Crystal record: MgScGaSnN4 (Pm)

MgScGaSnN4 was modelled from MgGa2SnN4 (Pm; itself made from InGaN2 by substitution) by replacing 50% of the Ga by In in an ordered pattern, then replacing In by Sc.

Method
PBEsol: plane-wave DFT (our DFT code), gave the structure
PBE0: hybrid DFT (VASP), at the PBEsol geometry
PET-OMat-S: machine-learned potential, relaxed for itself

Computing times, on virtual CPUs of a shared Intel Xeon (Granite Rapids) server
Method | k-points | One run
PBEsol (our DFT code) | 5×7×4 | 43 s on 1 CPU
r2SCAN (our DFT code) | 5×7×4 | 62 s on 1 CPU
PBE0 (VASP) | 3×4×2 | not given
PET-OMat-S | n/a | under 1 s on 1 CPU
One run is the wall time to compute the 8-atom cell from scratch, at fixed geometry with those k-points, plus any analysis of its bands, orbitals and charges, which differs between methods.

Structure
{"space_group": "Pm (No. 6)", "abc_angstrom": [5.36, 3.369, 5.903], "angles": [90, 90.19, 90], "sites": [["N", "1b", 0.8856, 0.5, 0.8321], ["N", "1a", 0.3855, 0, 0.0115], ["N", "1a", 0.8648, 0, 0.334], ["N", "1b", 0.392, 0.5, 0.4869], ["Mg", "1b", 0.9984, 0.5, 0.4911], ["Sc", "1b", 0.4911, 0.5, 0.8239], ["Ga", "1a", 0.5031, 0, 0.3384], ["Sn", "1a", 0.9964, 0, 0.0155]]}

Mg has 4 N at 2.05 to 2.11 Å; Sc has 4 N at 2.06 to 2.11 Å; Ga has 4 N at 1.94 to 2.03 Å.

Properties
Property | Method and value
Band gap (eV) | PBEsol gives 1.23, PBE0 gives 3.18
Formation energy (eV/atom) | PBEsol gives −0.734, PET-OMat-S gives −0.695
Volume per atom (Å³) | PBEsol gives 13.33, PET-OMat-S gives 13.76
Bulk modulus (GPa) | PBEsol gives 142, PET-OMat-S gives 129
Harmonic-mean electron mass (m_e) | PBEsol gives 0.220
Harmonic-mean hole mass (m_e) | PBEsol gives 0.69

In PBEsol the gap is direct; the valence edge is mainly N p. Local-orbital LDA in the program CP2K disagrees on the formation energy, giving −0.950 eV/atom.

Stability
At 0 K, PBEsol finds no imaginary vibration at the zone centre.